Relaxed structures from a DFT study of interstitial Au in Ge (Fd-3m)

They can include metastable forms and reference structures, such as a clean host or a free molecule. Learned potentials proposed many of the starting structures, and made any amorphous part.

A periodic cell (AuGe128, charge +1), relaxed in r2SCAN:
129
Lattice="11.353 -11.353 0 11.353 0 11.353 0 -11.353 11.353" pbc="T T T"
Ge 10.649 -9.212 2.14
Ge 7.834 -6.387 2.098
Ge 4.981 -3.545 2.124
Ge 2.139 -0.705 2.132
Ge 12.072 -13.479 3.544
Ge 9.239 -10.643 3.546
Ge 6.431 -7.828 3.502
Ge 3.548 -4.947 3.53
Ge 5.06 -6.336 4.869
Ge 10.659 -12.059 4.965
Ge 7.832 -9.223 4.961
Ge 13.486 -9.22 4.969
Ge 10.643 -6.378 4.972
Ge 7.809 -3.552 4.958
Ge 2.138 -3.539 4.968
Ge 4.972 -0.709 4.965
Ge 3.632 -7.63 6.337
Ge 12.062 -16.291 6.391
Ge 9.237 -13.476 6.38
Ge 14.906 -13.473 6.386
Ge 6.424 -10.626 6.394
Ge 12.069 -10.637 6.385
Ge 9.231 -7.8 6.391
Ge 6.399 -4.954 6.386
Au 2.849 -9.922 7.102
Ge 10.645 -14.886 7.813
Ge 7.831 -12.061 7.803
Ge 13.487 -12.055 7.805
Ge 10.652 -9.219 7.806
Ge 16.321 -9.221 7.805
Ge 7.824 -6.366 7.805
Ge 13.482 -6.388 7.806
Ge 2.141 -6.345 7.801
Ge 10.635 -3.554 7.806
Ge 4.971 -3.541 7.802
Ge 7.805 -0.707 7.801
Ge 5.147 -9.131 7.865
Ge 12.104 -19.192 9.186
Ge 9.243 -16.338 9.212
Ge 14.901 -16.291 9.232
Ge 6.429 -13.519 9.193
Ge 12.065 -13.465 9.226
Ge 17.747 -13.481 9.22
Ge 9.232 -10.633 9.224
Ge 14.904 -10.638 9.222
Ge 12.063 -7.799 9.227
Ge 9.226 -4.957 9.233
Ge 6.444 -7.704 9.325
Ge 3.618 -10.689 9.387
Ge 10.677 -17.768 10.608
Ge 7.833 -14.924 10.637
Ge 13.481 -14.886 10.646
Ge 10.645 -12.053 10.647
Ge 16.326 -12.062 10.632
Ge 13.484 -9.22 10.639
Ge 19.15 -9.218 10.646
Ge 10.647 -6.38 10.646
Ge 16.314 -6.38 10.646
Ge 5.058 -12.149 10.679
Ge 2.137 -9.227 10.682
Ge 7.825 -9.222 10.662
Ge 4.945 -6.338 10.69
Ge 13.487 -3.559 10.661
Ge 7.805 -3.54 10.653
Ge 10.603 -0.682 10.687
Ge 9.249 -19.164 12.038
Ge 12.074 -16.339 12.038
Ge 12.058 -21.99 12.085
Ge 14.9 -19.149 12.086
Ge 6.393 -16.321 12.054
Ge 17.739 -16.288 12.093
Ge 3.55 -13.489 12.072
Ge 9.231 -13.485 12.054
Ge 14.912 -13.477 12.053
Ge 20.553 -13.475 12.092
Ge 6.399 -10.639 12.07
Ge 12.066 -10.633 12.06
Ge 17.742 -10.648 12.053
Ge 9.228 -7.79 12.069
Ge 14.897 -7.802 12.058
Ge 12.054 -4.961 12.07
Ge 13.481 -17.733 13.492
Ge 10.649 -14.927 13.452
Ge 16.315 -14.875 13.507
Ge 7.81 -12.069 13.475
Ge 13.487 -12.067 13.459
Ge 19.141 -12.051 13.506
Ge 4.97 -9.227 13.485
Ge 10.637 -9.22 13.475
Ge 16.327 -9.226 13.459
Ge 7.803 -6.379 13.489
Ge 13.486 -6.372 13.473
Ge 10.639 -3.541 13.492
Ge 14.905 -21.992 14.905
Ge 17.746 -19.164 14.898
Ge 12.065 -19.148 14.912
Ge 9.23 -16.322 14.891
Ge 14.909 -16.325 14.902
Ge 20.553 -16.292 14.908
Ge 6.391 -13.478 14.899
Ge 12.088 -13.522 14.856
Ge 17.711 -13.445 14.937
Ge 9.211 -10.637 14.883
Ge 14.897 -10.636 14.865
Ge 11.979 -7.712 14.867
Ge 10.592 -12.155 16.222
Ge 13.415 -9.176 16.162
Ge 16.324 -17.751 16.316
Ge 13.487 -14.92 16.315
Ge 19.14 -14.879 16.333
Ge 7.803 -9.23 16.323
Ge 16.287 -12.02 16.361
Ge 10.606 -6.342 16.352
Ge 17.735 -21.996 17.74
Ge 14.902 -19.156 17.74
Ge 20.558 -19.154 17.742
Ge 12.065 -16.319 17.745
Ge 17.74 -16.331 17.733
Ge 9.212 -13.494 17.739
Ge 14.894 -13.511 17.745
Ge 11.896 -10.724 17.678
Ge 19.148 -17.742 19.164
Ge 16.326 -14.921 19.154
Ge 13.402 -12.223 19.206
Ge 10.615 -9.234 19.15
Ge 20.557 -21.99 20.583
Ge 17.727 -19.155 20.582
Ge 14.896 -16.32 20.575
Ge 11.977 -13.523 20.672

A periodic cell (AuGe128, charge -1), relaxed in r2SCAN:
129
Lattice="11.353 -11.353 0 11.353 0 11.353 0 -11.353 11.353" pbc="T T T"
Ge 10.641 -9.221 2.136
Ge 7.808 -6.389 2.136
Ge 4.998 -3.536 2.146
Ge 2.139 -0.68 2.141
Ge 9.209 -10.646 3.54
Ge 6.383 -7.819 3.542
Ge 12.004 -13.428 3.601
Ge 3.605 -5.03 3.603
Ge 10.611 -12.023 5.008
Ge 7.8 -9.232 4.957
Ge 13.482 -9.22 4.976
Ge 5.009 -6.422 5.012
Ge 10.641 -6.39 4.979
Ge 2.145 -3.536 4.996
Ge 7.81 -3.548 4.977
Ge 4.972 -0.705 4.97
Ge 12.068 -16.31 6.399
Ge 9.208 -13.484 6.387
Ge 14.911 -13.469 6.41
Ge 6.382 -10.648 6.385
Ge 12.059 -10.644 6.384
Ge 3.544 -7.821 6.389
Ge 9.21 -7.816 6.383
Ge 6.384 -4.968 6.385
Ge 10.644 -14.89 7.807
Ge 7.799 -12.074 7.806
Ge 13.483 -12.051 7.813
Ge 10.64 -9.255 7.777
Ge 4.958 -9.232 7.806
Ge 16.322 -9.22 7.809
Ge 2.137 -6.385 7.806
Ge 7.774 -6.388 7.778
Ge 13.469 -6.399 7.815
Ge 10.63 -3.561 7.819
Ge 4.977 -3.548 7.812
Ge 7.811 -0.708 7.808
Ge 12.068 -19.154 9.223
Ge 9.227 -16.313 9.223
Ge 14.906 -16.319 9.228
Ge 6.382 -13.488 9.214
Ge 12.063 -13.473 9.228
Ge 17.749 -13.485 9.23
Ge 3.54 -10.645 9.214
Ge 9.211 -10.647 9.216
Ge 14.896 -10.632 9.233
Ge 6.381 -7.816 9.216
Ge 12.022 -7.848 9.179
Ge 9.18 -5.008 9.182
Ge 10.501 -6.531 10.508
Ge 10.646 -17.737 10.643
Ge 7.808 -14.897 10.642
Ge 13.485 -14.898 10.644
Ge 10.641 -12.053 10.641
Ge 16.323 -12.06 10.639
Ge 5.003 -12.026 10.615
Ge 7.767 -9.263 10.645
Ge 2.132 -9.223 10.642
Ge 13.468 -9.208 10.636
Ge 19.159 -9.222 10.644
Ge 4.978 -6.386 10.642
Ge 7.821 -3.559 10.636
Ge 13.477 -3.555 10.592
Ge 16.321 -6.379 10.653
Ge 10.648 -0.709 10.65
Au 11.824 -5.145 11.859
Ge 3.598 -13.432 12.007
Ge 9.171 -7.856 12.022
Ge 12.063 -21.984 12.067
Ge 9.225 -19.155 12.066
Ge 14.907 -19.155 12.059
Ge 6.398 -16.315 12.068
Ge 12.064 -16.317 12.065
Ge 17.747 -16.316 12.062
Ge 9.226 -13.475 12.06
Ge 14.903 -13.477 12.063
Ge 20.571 -13.475 12.064
Ge 6.377 -10.649 12.066
Ge 12.062 -10.636 12.061
Ge 17.733 -10.637 12.065
Ge 14.899 -7.803 12.063
Ge 13.234 -3.803 13.238
Ge 13.485 -17.742 13.483
Ge 10.641 -14.898 13.485
Ge 16.322 -14.901 13.481
Ge 7.815 -12.051 13.483
Ge 13.478 -12.061 13.482
Ge 19.146 -12.064 13.468
Ge 4.976 -9.216 13.484
Ge 10.636 -9.209 13.465
Ge 16.309 -9.227 13.472
Ge 7.82 -6.393 13.467
Ge 13.473 -6.431 13.483
Ge 10.582 -3.546 13.495
Ge 14.91 -21.973 14.909
Ge 12.061 -19.154 14.906
Ge 17.75 -19.15 14.894
Ge 9.227 -16.321 14.908
Ge 14.901 -16.319 14.902
Ge 20.562 -16.319 14.913
Ge 6.412 -13.469 14.908
Ge 12.06 -13.479 14.904
Ge 17.737 -13.479 14.902
Ge 9.234 -10.63 14.895
Ge 14.895 -10.641 14.903
Ge 12.059 -7.81 14.906
Ge 16.323 -17.743 16.318
Ge 13.48 -14.903 16.324
Ge 19.145 -14.911 16.324
Ge 10.639 -12.058 16.321
Ge 16.313 -12.065 16.321
Ge 7.811 -9.219 16.32
Ge 13.468 -9.229 16.32
Ge 10.654 -6.374 16.32
Ge 17.743 -21.991 17.741
Ge 14.899 -19.152 17.744
Ge 20.584 -19.147 17.734
Ge 12.06 -16.318 17.747
Ge 17.733 -16.32 17.741
Ge 9.23 -13.484 17.744
Ge 14.896 -13.481 17.744
Ge 12.062 -10.642 17.739
Ge 19.161 -17.736 19.158
Ge 16.314 -14.913 19.155
Ge 13.466 -12.065 19.156
Ge 10.645 -9.218 19.156
Ge 20.584 -21.992 20.58
Ge 17.739 -19.149 20.581
Ge 14.904 -16.325 20.57
Ge 12.058 -13.479 20.573

A periodic cell (AuGe128, charge +1), relaxed in r2SCAN:
129
Lattice="11.353 -11.353 0 11.353 0 11.353 0 -11.353 11.353" pbc="T T T"
Ge 10.641 -9.221 2.123
Ge 7.802 -6.383 2.127
Ge 4.969 -3.545 2.128
Ge 2.141 -0.694 2.124
Ge 9.218 -10.62 3.557
Ge 6.384 -7.799 3.553
Ge 3.55 -4.957 3.553
Ge 12.122 -13.377 3.657
Ge 10.616 -12.016 5.014
Ge 7.8 -9.216 4.969
Ge 13.476 -9.22 4.972
Ge 4.966 -6.378 4.965
Ge 10.641 -6.386 4.962
Ge 2.143 -3.546 4.988
Ge 7.8 -3.546 4.962
Ge 4.964 -0.709 4.97
Ge 12.068 -16.32 6.392
Ge 9.22 -13.481 6.41
Ge 14.901 -13.473 6.401
Ge 6.388 -10.664 6.366
Ge 12.061 -10.617 6.42
Ge 3.55 -7.81 6.377
Ge 9.227 -7.808 6.384
Ge 6.383 -4.96 6.386
Ge 10.642 -14.908 7.806
Ge 7.801 -12.06 7.807
Ge 13.476 -12.057 7.816
Ge 4.964 -9.25 7.774
Ge 10.639 -9.202 7.828
Ge 16.315 -9.22 7.814
Ge 2.125 -6.396 7.793
Ge 7.804 -6.391 7.778
Ge 13.46 -6.383 7.826
Ge 4.956 -3.55 7.802
Ge 10.645 -3.55 7.78
Ge 7.808 -0.702 7.799
Ge 12.06 -19.158 9.225
Ge 9.223 -16.321 9.23
Ge 14.882 -16.324 9.209
Ge 6.384 -13.48 9.229
Ge 12.06 -13.49 9.227
Ge 17.645 -13.387 9.194
Ge 9.226 -10.652 9.224
Ge 3.55 -10.648 9.222
Ge 14.87 -10.614 9.237
Ge 6.407 -7.849 9.181
Ge 9.211 -4.959 9.185
Ge 12.027 -7.769 9.266
Ge 4.909 -6.485 10.544
Ge 7.734 -3.495 10.482
Ge 10.733 -0.659 10.544
Ge 10.643 -17.74 10.641
Ge 7.802 -14.9 10.642
Ge 13.476 -14.91 10.641
Ge 4.965 -12.061 10.643
Ge 10.642 -12.07 10.64
Ge 2.127 -9.226 10.633
Ge 7.804 -9.25 10.634
Ge 19.164 -9.22 10.64
Ge 16.324 -6.385 10.641
Ge 13.506 -3.548 10.634
Ge 16.273 -12.017 10.678
Ge 13.456 -9.201 10.656
Ge 10.601 -6.343 10.684
Ge 17.564 -16.412 12.013
Ge 20.664 -13.313 12.019
Ge 12.072 -21.986 12.065
Ge 9.223 -19.154 12.065
Ge 14.884 -19.173 12.068
Ge 6.386 -16.318 12.065
Ge 12.057 -16.322 12.067
Ge 3.552 -13.48 12.068
Ge 9.221 -13.484 12.065
Ge 14.877 -13.486 12.068
Ge 12.058 -10.653 12.063
Ge 6.382 -10.648 12.069
Ge 17.74 -10.622 12.07
Ge 9.207 -7.844 12.071
Ge 14.906 -7.803 12.064
Ge 12.099 -4.949 12.074
Au 8.548 -4.294 12.733
Ge 13.473 -17.742 13.479
Ge 10.638 -14.901 13.481
Ge 16.284 -14.915 13.474
Ge 7.801 -12.065 13.48
Ge 13.472 -12.066 13.48
Ge 19.167 -12.032 13.478
Ge 4.951 -9.236 13.479
Ge 10.641 -9.247 13.477
Ge 16.321 -9.215 13.481
Ge 7.71 -6.561 13.54
Ge 13.504 -6.383 13.478
Ge 10.821 -3.45 13.541
Ge 14.897 -21.995 14.913
Ge 12.058 -19.161 14.903
Ge 9.22 -16.32 14.903
Ge 14.874 -16.319 14.91
Ge 6.382 -13.479 14.905
Ge 12.054 -13.483 14.905
Ge 17.771 -13.52 14.866
Ge 14.92 -10.666 14.887
Ge 9.214 -10.648 14.905
Ge 12.105 -7.848 14.869
Ge 17.637 -19.216 15.008
Ge 20.637 -16.371 15.054
Ge 13.47 -14.898 16.322
Ge 19.164 -14.908 16.35
Ge 10.636 -12.063 16.317
Ge 16.347 -12.094 16.282
Ge 13.508 -9.253 16.308
Ge 7.803 -9.24 16.34
Ge 10.728 -6.474 16.347
Ge 16.274 -17.713 16.365
Ge 20.573 -19.165 17.747
Ge 12.062 -16.326 17.737
Ge 9.217 -13.482 17.737
Ge 14.916 -13.485 17.721
Ge 12.064 -10.647 17.732
Ge 17.729 -22 17.753
Ge 14.875 -19.159 17.771
Ge 17.736 -16.316 17.763
Ge 13.502 -12.061 19.13
Ge 10.65 -9.222 19.147
Ge 19.162 -17.738 19.16
Ge 16.317 -14.894 19.16
Ge 12.101 -13.507 20.537
Ge 20.577 -21.98 20.561
Ge 17.743 -19.157 20.581
Ge 14.908 -16.322 20.575

A periodic cell (AuGe54, charge -1), relaxed in r2SCAN with forces of up to 0.27 eV/Å left:
55
Lattice="8.5147 -8.5147 0 8.5147 0 8.5147 0 -8.5147 8.5147" pbc="T T T"
Ge 7.788 -6.403 2.099
Ge 4.932 -3.6 2.087
Ge 2.1 -0.715 2.097
Ge 9.2 -10.623 3.522
Ge 6.356 -7.824 3.519
Ge 3.523 -5.009 3.51
Ge 2.256 -3.408 4.833
Ge 4.929 -6.426 4.947
Ge 10.613 -6.416 4.947
Ge 7.757 -3.585 4.944
Ge 7.765 -9.233 4.95
Ge 4.958 -0.703 4.974
Au 1.106 -5.546 5.441
Ge 6.306 -10.678 6.325
Ge 3.496 -7.9 6.318
Ge 12.101 -10.602 6.403
Ge 9.194 -7.826 6.389
Ge 6.354 -5.009 6.383
Ge 10.069 -12.547 7.331
Ge 7.723 -12.061 7.724
Ge 4.897 -9.289 7.739
Ge 10.604 -9.243 7.814
Ge 2.169 -6.454 7.755
Ge 7.759 -6.43 7.803
Ge 13.457 -6.412 7.816
Ge 4.96 -3.576 7.805
Ge 10.59 -3.607 7.799
Ge 7.796 -0.732 7.804
Ge 9.229 -16.312 9.192
Ge 12.059 -13.553 9.222
Ge 6.389 -13.48 9.195
Ge 3.5 -10.685 9.21
Ge 9.117 -10.67 9.213
Ge 14.902 -10.68 9.236
Ge 6.309 -7.868 9.188
Ge 12.02 -7.828 9.236
Ge 9.183 -5.024 9.247
Ge 10.596 -12.102 10.573
Ge 7.691 -9.312 10.57
Ge 13.446 -9.268 10.627
Ge 4.941 -6.435 10.613
Ge 10.568 -6.464 10.676
Ge 7.785 -3.593 10.669
Ge 14.823 -13.545 12.028
Ge 11.992 -10.702 12.027
Ge 9.066 -7.95 11.979
Ge 12.046 -16.349 12.06
Ge 9.203 -13.498 12.052
Ge 6.311 -10.687 12.062
Ge 7.594 -6.592 13.306
Ge 13.418 -12.115 13.428
Ge 10.552 -9.285 13.411
Ge 14.87 -16.35 14.935
Ge 12.034 -13.521 14.902
Ge 9.184 -10.69 14.895

A periodic cell (AuGe54, charge +1), relaxed in HSE06:
55
Lattice="8.5147 -8.5147 0 8.5147 0 8.5147 0 -8.5147 8.5147" pbc="T T T"
Ge 7.862 -6.412 2.059
Ge 5.061 -3.612 2.133
Ge 2.159 -0.698 2.151
Ge 6.436 -7.803 3.5
Ge 3.546 -4.924 3.546
Ge 9.238 -10.606 3.569
Ge 5.064 -6.314 4.857
Ge 7.752 -3.623 4.863
Ge 7.826 -9.187 4.966
Ge 10.645 -6.367 4.968
Ge 2.138 -3.51 4.97
Ge 4.961 -0.692 4.971
Ge 3.649 -7.601 6.338
Ge 9.238 -13.427 6.408
Ge 6.415 -10.57 6.417
Ge 12.062 -10.614 6.403
Ge 9.23 -7.772 6.404
Ge 6.379 -4.941 6.407
Au 2.848 -9.89 7.115
Ge 7.824 -12.006 7.804
Ge 10.644 -9.193 7.806
Ge 13.466 -6.375 7.801
Ge 2.155 -6.325 7.797
Ge 7.81 -6.35 7.805
Ge 4.961 -3.518 7.808
Ge 7.778 -0.717 7.792
Ge 5.147 -9.065 7.869
Ge 10.544 -3.677 7.869
Ge 9.282 -16.351 9.171
Ge 6.441 -13.503 9.178
Ge 12.062 -13.436 9.246
Ge 9.23 -10.595 9.242
Ge 14.882 -10.617 9.243
Ge 12.052 -7.778 9.237
Ge 9.132 -4.974 9.346
Ge 3.638 -10.659 9.376
Ge 6.44 -7.663 9.354
Ge 10.643 -12.021 10.638
Ge 13.466 -9.198 10.637
Ge 7.816 -9.189 10.668
Ge 10.647 -6.364 10.661
Ge 4.942 -6.3 10.712
Ge 7.758 -3.489 10.704
Ge 9.249 -13.502 12.019
Ge 12.062 -16.297 12.091
Ge 6.376 -10.612 12.061
Ge 12.033 -10.589 12.062
Ge 9.136 -7.676 12.079
Ge 14.847 -13.388 12.152
Ge 10.551 -9.15 13.356
Ge 7.75 -6.302 13.545
Ge 13.424 -11.966 13.555
Ge 14.882 -16.31 14.921
Ge 12.035 -13.474 14.929
Ge 9.056 -10.731 14.855

A periodic cell (AuGe54, net moment 1 μB), relaxed in HSE06:
55
Lattice="8.5147 -8.5147 0 8.5147 0 8.5147 0 -8.5147 8.5147" pbc="T T T"
Ge 2.053 -0.78 2.023
Ge 7.807 -6.391 2.131
Ge 4.968 -3.551 2.129
Ge 9.226 -10.644 3.569
Ge 6.39 -7.812 3.556
Ge 3.548 -4.968 3.556
Ge 7.806 -9.229 4.973
Ge 4.971 -6.389 4.964
Ge 10.599 -6.424 4.969
Ge 2.131 -3.551 4.969
Ge 7.807 -3.556 4.97
Ge 4.938 -0.758 4.954
Ge 9.241 -13.473 6.413
Ge 12.055 -10.66 6.412
Ge 6.404 -10.634 6.42
Ge 3.554 -7.805 6.398
Ge 9.214 -7.828 6.419
Ge 6.388 -4.972 6.398
Ge 7.814 -12.064 7.822
Ge 4.975 -9.218 7.812
Ge 10.644 -9.237 7.821
Ge 2.14 -6.384 7.811
Ge 7.802 -6.394 7.811
Ge 13.467 -6.376 7.832
Ge 4.966 -3.559 7.81
Ge 10.584 -3.481 7.822
Ge 7.82 -0.721 7.79
Ge 9.202 -16.313 9.202
Ge 6.39 -13.483 9.245
Ge 12.063 -13.481 9.239
Ge 3.558 -10.658 9.214
Ge 14.895 -10.621 9.203
Ge 6.404 -7.822 9.24
Ge 12.062 -7.812 9.244
Ge 9.24 -4.977 9.213
Ge 9.233 -10.653 9.251
Ge 7.872 -3.475 10.545
Ge 13.483 -9.23 10.644
Ge 4.975 -6.396 10.61
Ge 10.647 -6.387 10.641
Ge 10.651 -12.07 10.659
Ge 7.816 -9.234 10.658
Ge 11.943 -16.457 11.99
Ge 15.035 -13.369 11.992
Ge 9.223 -13.489 12.074
Ge 6.391 -10.659 12.072
Ge 12.069 -10.641 12.077
Ge 9.243 -7.81 12.071
Au 13.415 -14.836 13.328
Ge 13.513 -12.021 13.487
Ge 10.652 -9.225 13.485
Ge 7.857 -6.36 13.468
Ge 14.908 -16.328 14.93
Ge 9.209 -10.627 14.902
Ge 11.998 -13.431 14.988

A periodic cell (AuGe54, charge -1), relaxed in HSE06:
55
Lattice="8.5147 -8.5147 0 8.5147 0 8.5147 0 -8.5147 8.5147" pbc="T T T"
Ge 4.871 -3.651 2.04
Ge 7.79 -6.418 2.083
Ge 2.108 -0.733 2.085
Au 3.257 -5.174 3.35
Ge 9.175 -10.652 3.505
Ge 6.366 -7.844 3.503
Ge 4.692 -3.834 4.708
Ge 7.749 -9.269 4.91
Ge 4.948 -6.449 4.904
Ge 10.623 -6.42 4.929
Ge 7.798 -3.577 4.917
Ge 2.041 -3.547 4.925
Ge 4.957 -0.726 4.915
Ge 9.204 -13.5 6.35
Ge 9.188 -7.858 6.335
Ge 3.537 -7.825 6.342
Ge 6.347 -10.689 6.359
Ge 11.993 -10.633 6.392
Ge 6.408 -5.063 6.392
Ge 2.114 -6.408 7.75
Ge 7.758 -12.123 7.761
Ge 4.914 -9.272 7.753
Ge 10.579 -9.248 7.766
Ge 7.8 -6.468 7.764
Ge 13.455 -6.43 7.775
Ge 4.962 -3.571 7.777
Ge 10.609 -3.589 7.777
Ge 7.784 -0.745 7.75
Ge 12.006 -7.881 9.146
Ge 9.207 -16.347 9.175
Ge 6.361 -13.514 9.197
Ge 12.048 -13.508 9.19
Ge 3.525 -10.673 9.191
Ge 9.178 -10.693 9.179
Ge 14.887 -10.672 9.208
Ge 6.352 -7.863 9.177
Ge 9.168 -5.046 9.151
Ge 10.509 -6.545 10.453
Ge 10.619 -12.093 10.594
Ge 7.777 -9.264 10.584
Ge 13.446 -9.248 10.588
Ge 4.951 -6.423 10.591
Ge 7.799 -3.598 10.586
Ge 6.372 -10.672 11.939
Ge 12.043 -16.341 12.033
Ge 9.214 -13.517 12.033
Ge 14.887 -13.517 12.023
Ge 12.037 -10.67 12.025
Ge 9.178 -7.862 11.99
Ge 13.451 -12.105 13.431
Ge 10.615 -9.237 13.424
Ge 7.806 -6.422 13.423
Ge 14.883 -16.334 14.861
Ge 12.039 -13.516 14.879
Ge 9.221 -10.678 14.86

A periodic cell (AuGe54, charge +3), relaxed in HSE06:
55
Lattice="8.5147 -8.5147 0 8.5147 0 8.5147 0 -8.5147 8.5147" pbc="T T T"
Ge 7.782 -6.382 2.127
Ge 4.961 -3.554 2.129
Ge 2.133 -0.733 2.129
Ge 3.553 -4.963 3.549
Ge 9.246 -10.651 3.552
Ge 6.381 -7.784 3.55
Ge 7.855 -9.175 4.926
Ge 10.685 -6.344 4.921
Ge 4.958 -6.378 4.967
Ge 2.139 -3.559 4.968
Ge 7.779 -3.548 4.952
Ge 4.966 -0.737 4.953
Ge 9.268 -7.76 6.341
Ge 9.243 -13.467 6.396
Ge 6.471 -10.561 6.37
Ge 12.061 -10.645 6.364
Ge 3.565 -7.787 6.397
Ge 6.385 -4.968 6.362
Ge 7.786 -12.079 7.797
Ge 4.949 -9.244 7.797
Ge 10.698 -9.165 7.763
Ge 2.042 -6.471 7.823
Ge 13.482 -6.388 7.83
Ge 7.864 -6.331 7.763
Ge 4.977 -3.54 7.776
Ge 10.644 -3.549 7.832
Ge 7.76 -0.757 7.854
Ge 12.03 -13.517 9.056
Ge 9.189 -10.551 9.076
Ge 6.478 -7.84 9.076
Ge 6.375 -13.473 9.226
Ge 3.556 -10.654 9.227
Ge 12.062 -7.78 9.241
Ge 9.25 -4.969 9.242
Ge 9.174 -16.372 9.268
Ge 14.858 -10.689 9.273
Ge 10.455 -11.943 10.645
Ge 5.082 -6.573 10.642
Ge 7.807 -9.222 10.652
Ge 13.482 -9.19 10.654
Ge 10.649 -6.383 10.672
Ge 7.841 -3.552 10.656
Au 12.769 -12.773 11.354
Ge 6.38 -10.649 12.037
Ge 12.062 -16.356 12.055
Ge 15.086 -13.602 12.066
Ge 9.187 -13.481 12.053
Ge 11.947 -10.459 12.066
Ge 9.222 -7.811 12.057
Ge 10.55 -9.193 13.633
Ge 7.839 -6.481 13.632
Ge 13.515 -12.033 13.653
Ge 14.845 -16.382 14.946
Ge 12.052 -13.493 14.933
Ge 9.164 -10.701 14.946

A periodic cell (AuGe54, charge +2, net moment 1 μB), relaxed in HSE06:
55
Lattice="8.5147 -8.5147 0 8.5147 0 8.5147 0 -8.5147 8.5147" pbc="T T T"
Ge 7.785 -6.383 2.125
Ge 4.962 -3.553 2.127
Ge 2.132 -0.73 2.129
Ge 9.243 -10.65 3.554
Ge 6.381 -7.788 3.551
Ge 3.551 -4.965 3.553
Ge 7.858 -9.173 4.93
Ge 10.692 -6.333 4.918
Ge 7.783 -3.552 4.946
Ge 4.963 -0.732 4.95
Ge 4.956 -6.385 4.965
Ge 2.131 -3.562 4.968
Ge 9.274 -7.751 6.345
Ge 9.225 -13.479 6.393
Ge 12.063 -10.649 6.369
Ge 6.483 -10.537 6.411
Ge 3.554 -7.812 6.385
Ge 6.378 -4.963 6.367
Ge 7.803 -12.068 7.801
Ge 4.959 -9.22 7.81
Ge 10.696 -9.167 7.757
Ge 2.031 -6.495 7.783
Ge 13.48 -6.383 7.825
Ge 7.86 -6.329 7.759
Ge 4.956 -3.557 7.781
Ge 10.65 -3.554 7.827
Ge 7.755 -0.766 7.848
Ge 11.979 -13.535 9.057
Ge 9.193 -10.537 9.106
Ge 6.476 -7.813 9.113
Ge 6.382 -13.47 9.227
Ge 3.558 -10.647 9.229
Ge 12.066 -7.785 9.244
Ge 9.246 -4.965 9.247
Ge 9.171 -16.374 9.264
Ge 14.851 -10.699 9.275
Ge 10.472 -11.988 10.578
Ge 7.802 -9.213 10.644
Ge 5.044 -6.544 10.611
Ge 13.479 -9.2 10.654
Ge 10.647 -6.387 10.666
Ge 7.831 -3.558 10.663
Au 12.771 -12.774 11.355
Ge 9.197 -13.474 12.046
Ge 6.382 -10.645 12.042
Ge 12.064 -16.347 12.055
Ge 15.071 -13.558 12.131
Ge 11.984 -10.488 12.098
Ge 9.226 -7.818 12.065
Ge 10.552 -9.22 13.596
Ge 7.835 -6.495 13.603
Ge 13.565 -12.012 13.652
Ge 12.073 -13.475 14.927
Ge 9.168 -10.704 14.95
Ge 14.847 -16.38 14.951

A periodic cell (AuGe54, charge +1), relaxed in DD-RSH-CAM:
55
Lattice="8.5147 -8.5147 0 8.5147 0 8.5147 0 -8.5147 8.5147" pbc="T T T"
Ge 7.867 -6.418 2.054
Ge 5.068 -3.618 2.135
Ge 2.164 -0.703 2.148
Ge 6.439 -7.804 3.497
Ge 3.545 -4.923 3.545
Ge 9.238 -10.606 3.568
Ge 5.07 -6.31 4.85
Ge 7.747 -3.629 4.857
Ge 7.825 -9.187 4.966
Ge 10.645 -6.365 4.969
Ge 2.138 -3.51 4.97
Ge 4.96 -0.692 4.971
Ge 3.654 -7.601 6.329
Ge 9.238 -13.427 6.409
Ge 6.412 -10.565 6.421
Ge 12.062 -10.614 6.403
Ge 9.231 -7.773 6.403
Ge 6.378 -4.941 6.409
Au 2.848 -9.89 7.115
Ge 7.823 -12.005 7.804
Ge 10.644 -9.193 7.805
Ge 7.812 -6.35 7.803
Ge 13.466 -6.374 7.8
Ge 2.159 -6.328 7.793
Ge 4.96 -3.517 7.809
Ge 7.781 -0.722 7.788
Ge 5.146 -9.057 7.876
Ge 10.539 -3.677 7.878
Ge 9.288 -16.357 9.166
Ge 6.445 -13.507 9.175
Ge 12.061 -13.437 9.246
Ge 9.231 -10.596 9.242
Ge 14.883 -10.617 9.243
Ge 12.052 -7.779 9.236
Ge 3.646 -10.666 9.376
Ge 6.444 -7.657 9.361
Ge 9.127 -4.978 9.352
Ge 10.644 -12.02 10.639
Ge 13.465 -9.199 10.637
Ge 7.818 -9.191 10.669
Ge 10.649 -6.365 10.661
Ge 4.941 -6.297 10.715
Ge 7.755 -3.488 10.707
Ge 9.25 -13.505 12.016
Ge 12.061 -16.297 12.091
Ge 6.375 -10.611 12.061
Ge 12.028 -10.584 12.065
Ge 9.129 -7.669 12.077
Ge 14.841 -13.382 12.157
Ge 10.543 -9.142 13.356
Ge 7.746 -6.298 13.548
Ge 13.419 -11.959 13.56
Ge 9.056 -10.739 14.848
Ge 14.883 -16.311 14.922
Ge 12.032 -13.471 14.933
